Relaxed structures: KNbO3

In KNbO3, every K atom was replaced by H or Na. Each began in the structure of KNbO3, and the atoms and the lattice relaxed within its symmetry.

NaNbO3 (R3m), unstable to distortion according to a learned potential, relaxed in PBE:
{"group": "R3m", "cell": {"a": 5.631, "c": 6.973}, "sites": [["Na", "3a", 0, 0, 0.5223], ["Nb", "3a", 0, 0, 0.0047], ["O", "9b", 0.0034, 0.5017, 0.4722]]}
